Al6N2PAs3 (P3m1)

Al6N2PAs3 was modelled from Ga6N2PAs3 (P3m1; itself made from GaAs by substitution) by replacing Ga by Al.

The geometry is from r2SCAN (our DFT code, 500 eV cutoff) under symmetry constraints. Values from PBEsol (our DFT code) follow a separate relaxation.

Computing times, on virtual CPUs of a shared AMD EPYC server
Method | k-points | One run
r2SCAN (our DFT code) | 9×9×2 | 56 s on 1 CPU
r2SCAN (VASP) | 9×9×2 | not given
PBEsol (our DFT code) | 9×9×2 | 41 s on 1 CPU
r2SCAN+SOC (our DFT code) | 9×9×2 | 2.4 min on 2 CPUs
SOGGA11-X (VASP) | 5×5×1 | not given
HSE06 (VASP) | 8×8×2 | not given
One run is the wall time to compute the 12-atom cell from scratch, at fixed geometry with those k-points, plus any analysis of its bands, orbitals and charges, which differs between methods. HSE06 (VASP) takes its exact exchange from every second k-point along each axis.

A machine-learned potential finds that this structure, once disturbed, distorts and gains at least 132 meV per atom. The formation energy's elemental references include orthorhombic P. The hardness isn't simulated, but is estimated as 0.151 times the shear modulus, by Teter's empirical rule. In tests on known covalent crystals, that was typically within 20% of the measured hardness, and at times 50% off. It leaves out the hardening of real samples by alloying, dopants and other defects.

data_Al6N2PAs3
_symmetry_space_group_name_H-M 'P3m1'
_symmetry_Int_Tables_number 156
_cell_length_a 3.694
_cell_length_b 3.694
_cell_length_c 18.267
_cell_angle_alpha 90
_cell_angle_beta 90
_cell_angle_gamma 120
loop_
_atom_site_label
_atom_site_fract_x
_atom_site_fract_y
_atom_site_fract_z
N1 0 0 0.1054
N2 0.6667 0.3333 0.9756
P1 0.6667 0.3333 0.4483
Al1 0 0 0.0033
Al2 0.3333 0.6667 0.133
Al3 0.6667 0.3333 0.3194
Al4 0 0 0.4966
Al5 0.3333 0.6667 0.6841
Al6 0.6667 0.3333 0.8725
As1 0.3333 0.6667 0.2653
As2 0 0 0.6297
As3 0.3333 0.6667 0.8168

Property | r2SCAN | PBEsol
Formation energy (eV/atom) | −0.594 | −0.448
Volume per atom (Å³) | 17.99 | 17.93
Bulk modulus (GPa) | n/a | 91
Vickers hardness estimate (GPa) | n/a | 5.1

It has no band gap in r2SCAN. It has none in HSE06 either. SOGGA11-X typically makes a semiconductor's gap 1.6 eV too wide. The hybrid SOGGA11-X in the program VASP disagrees on the band gap, giving 1.68 eV. AK13 in the program VASP disagrees on the band gap, giving 0.28 eV.

At 0 K, the machine-learned potential MACE-MPA-0 finds no imaginary vibration in a supercell of 48 atoms.